Relaxed structures: MgSc2Pd3

Films of MgSc2Pd3 with (10-10) faces were cut to different thicknesses. Each has the bulk's composition, and bare surfaces. Indices refer to the conventional cell of the ordered crystal (P-3m1). On the cubic axes of the simpler crystal in which Mg and Sc aren't told apart, (10-10) is of the type {211}. The in-plane lattice was held at the bulk's, and all atoms relaxed.

MgSc2Pd3 (P-3m1), relaxed in PBEsol (Quantum ESPRESSO):
{"group": "P-3m1", "cell": {"a": 4.57, "c": 11.157}, "sites": [["Mg", "2d", "1/3", "2/3", 0.6669], ["Pd", "2c", 0, 0, 0.2494], ["Pd", "2d", "1/3", "2/3", 0.4198], ["Pd", "2d", "1/3", "2/3", 0.9211], ["Sc", "1a", 0, 0, 0], ["Sc", "1b", 0, 0, 0.5], ["Sc", "2d", "1/3", "2/3", 0.1737]]}

The (10-10) surface of MgSc2Pd3 (P-3m1), 4.0 Å film, relaxed in r2SCAN (VASP):
12
Lattice="4.6114 0 0 0 11.245 0 0 0 15.6407" pbc="T T F"
Mg 0 7.563 6.416
Sc 0 1.986 6.511
Pd 0 4.647 6.801
Pd 0 10.257 6.756
Pd 2.306 2.799 7.726
Sc 2.306 0 7.82
Sc 2.306 5.622 7.82
Pd 2.306 8.446 7.914
Pd 0 6.598 8.84
Pd 0 0.988 8.885
Sc 0 9.259 9.13
Mg 0 3.682 9.225

The (10-10) surface of MgSc2Pd3 (P-3m1), 4.0 Å film, relaxed in PBEsol (Quantum ESPRESSO):
12
Lattice="4.5701 0 0 0 11.1565 0 0 0 15.6407" pbc="T T F"
Mg 0 7.497 6.391
Sc 0 1.965 6.518
Pd 0 4.597 6.821
Pd 0 10.172 6.772
Pd 2.285 2.775 7.729
Sc 2.285 0 7.82
Sc 2.285 5.578 7.82
Pd 2.285 8.381 7.912
Pd 0 6.56 8.82
Pd 0 0.985 8.868
Sc 0 9.191 9.122
Mg 0 3.659 9.25

The (10-10) surface of MgSc2Pd3 (P-3m1), 7.9 Å film, relaxed in r2SCAN (VASP):
24
Lattice="4.6114 0 0 0 11.245 0 0 0 19.6018" pbc="T T F"
Sc 0 1.982 6.538
Mg 0 7.537 6.513
Pd 0 10.321 6.741
Pd 0 4.728 6.775
Sc 2.306 11.18 7.748
Pd 2.306 2.73 7.766
Sc 2.306 5.59 7.788
Pd 2.306 8.385 7.839
Pd 0 0.887 9.143
Mg 0 3.716 9.2
Pd 0 6.497 9.165
Sc 0 9.287 9.184
Sc 2.306 1.958 10.418
Pd 2.306 4.748 10.437
Mg 2.306 7.529 10.402
Pd 2.306 10.358 10.459
Pd 0 2.86 11.763
Sc 0 5.655 11.814
Pd 0 8.515 11.836
Sc 0 0.065 11.854
Pd 2.306 6.517 12.826
Pd 2.306 0.924 12.861
Mg 2.306 3.708 13.089
Sc 2.306 9.263 13.063

The (10-10) surface of MgSc2Pd3 (P-3m1), 7.9 Å film, relaxed in PBEsol (Quantum ESPRESSO):
24
Lattice="4.5701 0 0 0 11.1565 0 0 0 19.6018" pbc="T T F"
Mg 0 7.472 6.505
Sc 0 1.961 6.567
Pd 0 4.673 6.803
Pd 0 10.243 6.777
Pd 2.285 2.72 7.785
Sc 2.285 5.551 7.804
Pd 2.285 8.337 7.847
Sc 2.285 11.102 7.771
Pd 0 0.873 9.15
Mg 0 3.682 9.212
Pd 0 6.443 9.162
Sc 0 9.206 9.184
Sc 2.285 1.95 10.417
Pd 2.285 4.714 10.44
Mg 2.285 7.475 10.39
Pd 2.285 10.284 10.452
Sc 0 0.054 11.831
Pd 0 2.819 11.755
Sc 0 5.606 11.797
Pd 0 8.437 11.817
Pd 2.285 0.914 12.825
Pd 2.285 6.484 12.799
Sc 2.285 9.196 13.035
Mg 2.285 3.684 13.097

The (10-10) surface of MgSc2Pd3 (P-3m1), 11.9 Å film, relaxed in r2SCAN (VASP):
36
Lattice="4.6114 0 0 0 11.245 0 0 0 23.5628" pbc="T T F"
Sc 0 2.003 6.532
Mg 0 7.553 6.505
Pd 0 4.738 6.741
Pd 0 10.341 6.692
Sc 2.306 11.186 7.709
Pd 2.306 2.74 7.789
Sc 2.306 5.593 7.779
Pd 2.306 8.376 7.878
Pd 0 0.923 9.104
Pd 0 6.524 9.124
Sc 0 9.292 9.139
Mg 0 3.736 9.18
Sc 2.306 1.948 10.429
Pd 2.306 4.746 10.435
Pd 2.306 10.376 10.442
Mg 2.306 7.502 10.465
Sc 0 0 11.781
Pd 0 2.798 11.779
Sc 0 5.622 11.781
Pd 0 8.447 11.784
Pd 2.306 0.869 13.12
Mg 2.306 3.743 13.098
Pd 2.306 6.499 13.127
Sc 2.306 9.297 13.134
Sc 0 1.953 14.424
Pd 0 4.721 14.439
Mg 0 7.509 14.382
Pd 0 10.322 14.459
Pd 2.306 2.869 15.685
Sc 2.306 5.652 15.783
Pd 2.306 8.505 15.774
Sc 2.306 0.059 15.854
Pd 0 6.507 16.821
Pd 0 0.904 16.87
Sc 0 9.242 17.031
Mg 0 3.692 17.058

The (10-10) surface of MgSc2Pd3 (P-3m1), 11.9 Å film, relaxed in PBEsol (Quantum ESPRESSO):
36
Lattice="4.5701 0 0 0 11.1565 0 0 0 23.5628" pbc="T T F"
Mg 0 7.489 6.516
Sc 0 1.98 6.569
Pd 0 10.262 6.746
Pd 0 4.684 6.788
Pd 2.285 2.724 7.82
Sc 2.285 5.554 7.816
Sc 2.285 11.104 7.75
Pd 2.285 8.328 7.905
Pd 0 0.909 9.126
Pd 0 6.475 9.141
Mg 0 3.701 9.208
Sc 0 9.218 9.159
Sc 2.285 1.929 10.44
Pd 2.285 4.708 10.449
Mg 2.285 7.447 10.477
Pd 2.285 10.3 10.454
Sc 0 0 11.781
Pd 0 2.766 11.778
Sc 0 5.578 11.781
Pd 0 8.391 11.785
Pd 2.285 0.856 13.109
Mg 2.285 3.71 13.086
Pd 2.285 6.449 13.113
Sc 2.285 9.228 13.123
Sc 0 1.939 14.404
Pd 0 4.682 14.422
Mg 0 7.455 14.355
Pd 0 10.248 14.437
Pd 2.285 2.829 15.658
Sc 2.285 5.603 15.747
Pd 2.285 8.432 15.743
Sc 2.285 0.052 15.813
Pd 0 0.894 16.816
Pd 0 6.473 16.775
Mg 0 3.667 17.047
Sc 0 9.177 16.994
